Relaxed structures: ZrTaCu2

Hydrostatic pressure was applied to ZrTaCu2. The atoms and the lattice relaxed at each pressure.

ZrTaCu2 (P4mm), at 2 GPa, relaxed in PBEsol (Quantum ESPRESSO):
{"group": "P4mm", "cell": {"a": 4.429, "c": 9.434}, "sites": [["Cu", "2c", 0, 0.5, 0.3232], ["Cu", "2c", 0, 0.5, 0.6856], ["Cu", "2c", 0, 0.5, 0.9911], ["Ta", "1a", 0, 0, 0.8343], ["Ta", "1b", 0.5, 0.5, 0.1584], ["Ta", "1b", 0.5, 0.5, 0.8405], ["Zr", "1a", 0, 0, 0.1599], ["Zr", "1a", 0, 0, 0.5062], ["Zr", "1b", 0.5, 0.5, 0.5008]]}

ZrTaCu2 (P4mm), at 4 GPa, relaxed in PBEsol (Quantum ESPRESSO):
{"group": "P4mm", "cell": {"a": 4.412, "c": 9.403}, "sites": [["Cu", "2c", 0, 0.5, 0.3236], ["Cu", "2c", 0, 0.5, 0.6849], ["Cu", "2c", 0, 0.5, 0.9914], ["Ta", "1a", 0, 0, 0.8343], ["Ta", "1b", 0.5, 0.5, 0.1586], ["Ta", "1b", 0.5, 0.5, 0.8403], ["Zr", "1a", 0, 0, 0.1601], ["Zr", "1a", 0, 0, 0.506], ["Zr", "1b", 0.5, 0.5, 0.5008]]}

ZrTaCu2 (P4mm), at 6 GPa, relaxed in PBEsol (Quantum ESPRESSO):
{"group": "P4mm", "cell": {"a": 4.395, "c": 9.375}, "sites": [["Cu", "2c", 0, 0.5, 0.3241], ["Cu", "2c", 0, 0.5, 0.6841], ["Cu", "2c", 0, 0.5, 0.9917], ["Ta", "1a", 0, 0, 0.8342], ["Ta", "1b", 0.5, 0.5, 0.1589], ["Ta", "1b", 0.5, 0.5, 0.8401], ["Zr", "1a", 0, 0, 0.1603], ["Zr", "1a", 0, 0, 0.5058], ["Zr", "1b", 0.5, 0.5, 0.5008]]}
